Relaxed structures: V3Ge

Shear strain was applied to V3Ge between [001] and [110]. The strain is the decrease of the right angle between them, in hundredths of a radian. Only the atoms relaxed in the strained cells.

V3Ge (Pm-3n), relaxed in r2SCAN (our DFT code):
{"group": "Pm-3n", "cell": {"a": 4.736}, "sites": [["Ge", "2a", 0, 0, 0], ["V", "6c", 0, 0.5, 0.25]]}

V3Ge (Pm-3n), relaxed in HSE06 (our DFT code):
{"group": "Pm-3n", "cell": {"a": 4.717}, "sites": [["Ge", "2a", 0, 0, 0], ["V", "6c", 0, 0.5, 0.25]]}

V3Ge (Pm-3n), relaxed in HSE12 (our DFT code):
{"group": "Pm-3n", "cell": {"a": 4.711}, "sites": [["Ge", "2a", 0, 0, 0], ["V", "6c", 0, 0.5, 0.25]]}

V3Ge (Pm-3n), +1.12% shear strain between [001] and [110], relaxed in r2SCAN (our DFT code):
{"group": "C2/c", "cell": {"a": 6.698, "b": 6.698, "c": 4.737, "beta": 90.64}, "sites": [["Ge", "4d", 0.25, 0.25, 0.5], ["V", "4e", 0, 0.4979, 0.75], ["V", "8f", 0.125, 0.125, 0.9978]]}

V3Ge (Pm-3n), +1.12% shear strain between [001] and [110], relaxed in PBEsol (our DFT code):
{"group": "C2/c", "cell": {"a": 6.654, "b": 6.654, "c": 4.705, "beta": 90.64}, "sites": [["Ge", "4d", 0.25, 0.25, 0.5], ["V", "4e", 0, 0.4973, 0.75], ["V", "8f", 0.1249, 0.125, 0.9972]]}

V3Ge (Pm-3n), +1.12% shear strain between [001] and [110], relaxed in HSE06 (our DFT code):
{"group": "C2/c", "cell": {"a": 6.672, "b": 6.671, "c": 4.718, "beta": 90.64}, "sites": [["Ge", "4d", 0.25, 0.25, 0.5], ["V", "4e", 0, 0.4971, 0.75], ["V", "8f", 0.125, 0.1249, 0.9973]]}

V3Ge (Pm-3n), +1.12% shear strain between [001] and [110], relaxed in HSE12 (our DFT code):
{"group": "C2/c", "cell": {"a": 6.662, "b": 6.662, "c": 4.711, "beta": 90.64}, "sites": [["Ge", "4d", 0.25, 0.25, 0.5], ["V", "4e", 0, 0.4973, 0.75], ["V", "8f", 0.125, 0.1251, 0.9974]]}

V3Ge (Pm-3n), +1.12% shear strain between [001] and [110], relaxed in LDA (SIESTA):
{"group": "C2/c", "cell": {"a": 6.61, "b": 6.61, "c": 4.674, "beta": 90.64}, "sites": [["Ge", "4d", 0.25, 0.25, 0.5], ["V", "4e", 0, 0.4983, 0.75], ["V", "8f", 0.125, 0.125, 0.9983]]}

V3Ge (Pm-3n), +2.25% shear strain between [001] and [110], relaxed in r2SCAN (our DFT code):
{"group": "C2/c", "cell": {"a": 6.699, "b": 6.698, "c": 4.737, "beta": 91.29}, "sites": [["Ge", "4d", 0.25, 0.25, 0.5], ["V", "4e", 0, 0.0038, 0.75], ["V", "8f", 0.125, 0.3752, 0.996]]}

V3Ge (Pm-3n), +2.25% shear strain between [001] and [110], relaxed in PBEsol (our DFT code):
{"group": "C2/c", "cell": {"a": 6.654, "b": 6.654, "c": 4.705, "beta": 91.29}, "sites": [["Ge", "4d", 0.25, 0.25, 0.5], ["V", "4e", 0, 0.0044, 0.75], ["V", "8f", 0.1248, 0.3751, 0.9953]]}

V3Ge (Pm-3n), +2.25% shear strain between [001] and [110], relaxed in HSE06 (our DFT code):
{"group": "C2/c", "cell": {"a": 6.672, "b": 6.671, "c": 4.718, "beta": 91.29}, "sites": [["Ge", "4d", 0.25, 0.25, 0.5], ["V", "4e", 0, 0.0042, 0.75], ["V", "8f", 0.1249, 0.3753, 0.9961]]}

V3Ge (Pm-3n), +2.25% shear strain between [001] and [110], relaxed in HSE12 (our DFT code):
{"group": "C2/c", "cell": {"a": 6.663, "b": 6.662, "c": 4.711, "beta": 91.29}, "sites": [["Ge", "4d", 0.25, 0.25, 0.5], ["V", "4e", 0, 0.0039, 0.75], ["V", "8f", 0.1252, 0.3749, 0.9963]]}

V3Ge (Pm-3n), +2.25% shear strain between [001] and [110], relaxed in LDA (SIESTA):
{"group": "C2/c", "cell": {"a": 6.61, "b": 6.61, "c": 4.674, "beta": 91.29}, "sites": [["Ge", "4d", 0.25, 0.25, 0.5], ["V", "4e", 0, 0.0032, 0.75], ["V", "8f", 0.1248, 0.375, 0.9967]]}

V3Ge (Pm-3n), +3.38% shear strain between [001] and [110], relaxed in r2SCAN (our DFT code):
{"group": "C2/c", "cell": {"a": 6.699, "b": 6.698, "c": 4.737, "beta": 91.94}, "sites": [["Ge", "4d", 0.25, 0.25, 0.5], ["V", "4e", 0, 0.0052, 0.75], ["V", "8f", 0.125, 0.3754, 0.9946]]}

V3Ge (Pm-3n), +3.38% shear strain between [001] and [110], relaxed in PBEsol (our DFT code):
{"group": "C2/c", "cell": {"a": 6.655, "b": 6.654, "c": 4.706, "beta": 91.94}, "sites": [["Ge", "4d", 0.25, 0.25, 0.5], ["V", "4e", 0, 0.0056, 0.75], ["V", "8f", 0.1247, 0.3752, 0.9939]]}

V3Ge (Pm-3n), +3.38% shear strain between [001] and [110], relaxed in HSE06 (our DFT code):
{"group": "C2/c", "cell": {"a": 6.672, "b": 6.671, "c": 4.718, "beta": 91.94}, "sites": [["Ge", "4d", 0.25, 0.25, 0.5], ["V", "4e", 0, 0.0046, 0.75], ["V", "8f", 0.124, 0.3755, 0.995]]}

V3Ge (Pm-3n), +3.38% shear strain between [001] and [110], relaxed in HSE12 (our DFT code):
{"group": "C2/c", "cell": {"a": 6.663, "b": 6.662, "c": 4.712, "beta": 91.94}, "sites": [["Ge", "4d", 0.25, 0.25, 0.5], ["V", "4e", 0, 0.005, 0.75], ["V", "8f", 0.1251, 0.3751, 0.9954]]}

V3Ge (Pm-3n), +3.38% shear strain between [001] and [110], relaxed in LDA (SIESTA):
{"group": "C2/c", "cell": {"a": 6.611, "b": 6.61, "c": 4.674, "beta": 91.94}, "sites": [["Ge", "4d", 0.25, 0.25, 0.5], ["V", "4e", 0, 0.0045, 0.75], ["V", "8f", 0.1247, 0.375, 0.9953]]}
